Pb6SSe5 (C2/m)

The starting structure is that of PbSe (Fm-3m), with 1/6 of the Se replaced by S in one ordered arrangement.

How was it computed?
We optimised the atoms and lattice with plane-wave PBE in VASP, keeping the symmetry. We then ran the hybrid HSE06@PBE (GPAW) on the result. For comparison we relaxed it with the machine-learned potential MACE-MPA-0.

Computing times, on virtual CPUs of a shared server
Method | k-points | One run
PBE (VASP) | 4×4×4 | not given
HSE06@PBE (GPAW) | 2×2×2 | 2.3 min on 4 CPUs
MACE-MPA-0 | n/a | under 1 s on 1 CPU
One run is the wall time to compute the 12-atom cell from scratch, at fixed geometry with those k-points, plus any analysis of its bands, orbitals and charges, which differs between methods.

Spin-orbit coupling is left out of the properties listed below, though the crystal holds Pb. The formation energy's elemental references include the S8 molecule.

Where are the atoms?
The crystal is monoclinic (C2/m). Its primitive cell in POSCAR format:
Pb6SSe5
1.0
3.7869 -6.5602 -0.0008
3.7869 6.5602 -0.0008
-2.5261 0 7.1413
S Se Pb
1 5 6
Direct
0.5 0.5 0.5
0.166 0.834 0.5
0.331 0.669 0
0.669 0.331 0
0.834 0.166 0.5
0 0 0
0.9092 0.5822 0.7469
0.0908 0.4178 0.2531
0.2555 0.2555 0.7463
0.4178 0.0908 0.2531
0.5822 0.9092 0.7469
0.7445 0.7445 0.2537

Pb has 1 S at 3.04 and 5 Se at 3.09 to 3.15 Å.

What does the calculation predict?
Property | PBE | HSE06@PBE | MACE-MPA-0
Band gap (eV) | 0.44 | 0.80 | n/a
Formation energy (eV/atom) | −0.563 | n/a | −0.570
Volume per atom (Å³) | 29.57 | n/a | 29.73
Bulk modulus (GPa) | n/a | n/a | 44
Highest TO phonon at Γ (cm⁻¹) | 159 | n/a | 165

In PBE the gap is direct; the valence edge is mainly Se p and Pb s; the conduction edge is mainly Pb p.

What is known of its stability?
The polar vibrations of monochalcogenides of Ge, Sn or Pb are sensitive to the pseudopotential, the basis and, with a narrow gap or none, the k-mesh. Under one functional, two programs can differ on them by tens of cm⁻¹, and even on whether the cell is stable, so a difference between methods needn't come from the functional. At 0 K, PBE finds no imaginary vibration at the zone centre.